Crystal record: LiTlHgTe2 (C2/m)

The starting structure is a calculated one from the Alexandria database (agm004992692).

The geometry is from HSE06 (our DFT code, 420 eV cutoff) under symmetry constraints. Single-point runs followed with r2SCAN+SOC (our DFT code). Values from r2SCAN (our DFT code) follow a separate relaxation.

Computing times, on virtual CPUs of a shared AMD EPYC server
Method | k-points | One run
HSE06 (our DFT code) | 6×6×6 | 92 s on 12 CPUs
HSE06 (VASP) | 3×3×3 | not given
r2SCAN (our DFT code) | 6×6×6 | 89 s on 2 CPUs
r2SCAN+SOC (our DFT code) | 6×6×6 | 81 s on 6 CPUs
HISS (our DFT code) | 3×3×3 | 63 s on 2 CPUs
One run is the wall time to compute the 10-atom cell from scratch, at fixed geometry with those k-points, plus any analysis of its bands, orbitals and charges, which differs between methods. Semilocal runs correct the energies, forces and stresses of HSE06 (VASP) and HISS (our DFT code) for a coarse k-mesh, and a single run's time leaves them out.

The crystal is monoclinic (C2/m). Its primitive cell in fractional coordinates:
a, b, c = 4.687, 7.741, 9.573 Å; α, β, γ = 82.43°, 104.17°, 107.62°
Li 0.8632 0.1523 0.574
Li 0.1368 0.8477 0.426
Te 0.9291 0.7116 0.1466
Te 0.0709 0.2884 0.8534
Te 0.6762 0.7695 0.5828
Te 0.3238 0.2305 0.4172
Hg 0.5477 0.3976 0.6978
Hg 0.4523 0.6024 0.3022
Tl 0.6952 0.2509 0.1395
Tl 0.3048 0.7491 0.8605

Li has 4 Te at 2.80 to 2.84 Å; Tl has 5 Te at 3.40 to 3.54 Å; Hg has 4 Te at 2.84 to 2.95 Å.

Property | HSE06 | r2SCAN | r2SCAN+SOC
Band gap (eV) | 1.27 | 0.94 | 0.77
Formation energy (eV/atom) | −0.542 | −0.526 | n/a
Volume per atom (Å³) | 32.03 | 31.62 | n/a
Harmonic-mean electron mass (m_e) | n/a | 0.207 | 0.199
Harmonic-mean hole mass (m_e) | n/a | n/a | 0.43

In HSE06 the gap is indirect. PBEsol in our DFT code disagrees on the harmonic-mean hole mass, giving 0.86 m_e.

At 0 K, PBEsol in our DFT code finds it unstable against strain.